Orthorhombic Ta5TiN6 from first principles

Ta5TiN6 was derived from Ta5MoN6 (Imm2; itself made from TaN by substitution) by replacing Mo by Ti.

How was it computed?
Our DFT code relaxed the cell in r2SCAN, with our DFT code's soft PAW datasets, plane waves to 500 eV, Gaussian smearing of 0.1 eV. A copy was also relaxed with PBEsol (our DFT code).

Computing times, on virtual CPUs of a shared AMD EPYC server
Method | k-points | One run
r2SCAN (our DFT code) | 8×8×8 | 2.4 min on 1 CPU
PBEsol (our DFT code) | 8×8×8 | 94 s on 1 CPU
LAK (VASP) | 8×8×8 | not given
HSE06 (our DFT code) | 8×8×8 | 1.7 min on 12 CPUs
One run is the wall time to compute the 12-atom cell from scratch, at fixed geometry with those k-points, plus any analysis of its bands, orbitals and charges, which differs between methods.

The resistivity is only the part that phonons cause in a perfect, ordered crystal, by the Boltzmann equation with harmonic phonons and no thermal expansion. In tests, half of 74 compounds measured 1.1 to 2 times r2SCAN's value, or 1.2 to 2.1 times PBEsol's, in part from their defects. A quarter measured more, carbides often several times as much, and a few about a third less than was computed. Spin-orbit coupling is left out, and can matter with Ta: in tests with Ta, W, Re, Ir and Pt, leaving it out put the resistivity 4 to 36% low. The mean over directions is the inverse of the mean conductivity, and is near a polycrystal's value.

What does the calculation predict?
Method | Formation energy (eV/atom) | Volume per atom (Å³) | Resistivity from phonons at 300 K (mean over directions), in μΩ cm | Bulk modulus (GPa)
r2SCAN | −1.420 | 11.23 | 18.8 | n/a
PBEsol | −1.406 | 11.08 | 17.3 | 321

It has no band gap in r2SCAN, and the states at the Fermi level are mainly Ta d. It has none in HSE06 either.

What is known of its stability?
At 0 K, r2SCAN finds no imaginary vibration in a supercell of 96 atoms.

Where are the atoms?
The crystal is orthorhombic (Imm2). Its primitive cell in extended XYZ format, in Å:
12
Lattice="-2.9065 4.481 2.5879 2.9065 -4.481 2.5879 2.9065 4.481 -2.5879" pbc="T T T"
N 2.906 -2.75 1.589
N 0 0 1.999
N 2.906 2.75 1.589
N 0 6.229 1.576
N 2.906 0 2.022
N 0 2.733 1.576
Ti 0 0 5.175
Ta 1.458 2.987 0
Ta 1.458 5.975 0
Ta 2.906 0 0.003
Ta 1.449 -1.494 2.588
Ta 1.449 1.494 2.588